AgAlSnSe4 (Imma)

The starting structure is a calculated one from the Alexandria database (agm005056316).

Method
VASP relaxed the cell in r2SCAN, with PBE PAW potentials (Al, Se, Ag, Sn_d), a 520 eV cutoff, Gaussian smearing of 0.02 eV. That geometry also served for the hybrid HSE06 (VASP). A copy was also relaxed with PBEsol (GPAW).

Computing times, on virtual CPUs of a shared Intel Xeon server
Method | k-points | One run
r2SCAN (VASP) | 4×4×4 | not given
PBEsol (GPAW) | 4×4×4 | 2.9 min on 4 CPUs
OFR2 (VASP) | 4×4×4 | not given
SCAN (GPAW) | 4×4×4 | 15 min on 8 CPUs
Hartree-Fock (VASP) | 2×2×2 | not given
HSE06 (VASP) | 2×2×2 | not given
One run is the wall time to compute the 14-atom cell from scratch, at fixed geometry with those k-points, plus any analysis of its bands, orbitals and charges, which differs between methods.

Optical values are for the mean permittivity over polarisations, from direct transitions, broadened by 0.1 eV or more, and lack excitons, local fields and phonons. They have a k-mesh of their own (6×6×6), which can leave them a few per cent off. The onset of absorption is not the band gap. In tests on known crystals, it was typically 23% too low in PBEsol and 8% too low in r2SCAN. For HSE06 they come from the transitions of r2SCAN, all moved by the difference between the direct gaps, which can jump by a few tenths of an eV where that gap changes its k-point or its bands. In tests on transparent crystals, the index at 589 nm was typically 11% too high in PBEsol and 6% too high in r2SCAN, and 3 or 4% off with the hybrid HSE06.

Structure
data_AgAlSnSe4
_symmetry_space_group_name_H-M 'Imma'
_symmetry_Int_Tables_number 74
_cell_length_a 7.698
_cell_length_b 7.95
_cell_length_c 11.02
_cell_angle_alpha 90
_cell_angle_beta 90
_cell_angle_gamma 90
loop_
_atom_site_label
_atom_site_fract_x
_atom_site_fract_y
_atom_site_fract_z
Al1 0.25 0.25 0.75
Se1 0 0.5319 0.2444
Se2 0.2417 0.75 0.0141
Ag1 0 0.25 0.3589
Sn1 0 0 0

Properties
Property | Method and value
Band gap (eV) | r2SCAN gives 0.29, HSE06 gives 0.68, PBEsol gives 0.05
Formation energy (eV/atom) | r2SCAN gives −0.573, PBEsol gives −0.482
Volume per atom (Å³) | r2SCAN gives 24.08, PBEsol gives 23.62
Onset of strong absorption (10 per μm), in eV | r2SCAN gives 2.28, PBEsol gives 1.62
Reflectance at 589 nm (%) | r2SCAN gives 26.7, HSE06 gives 26.1, PBEsol gives 30.5
Refractive index at 589 nm | r2SCAN gives 3.08, HSE06 gives 3.00, PBEsol gives 3.37

Hartree-Fock typically makes a semiconductor's gap 5.9 eV too wide. Hartree-Fock in the program VASP disagrees on the band gap, giving 6.31 eV.

Stability
At 0 K, the machine-learned potential SevenNet-0 finds no imaginary vibration at the zone centre.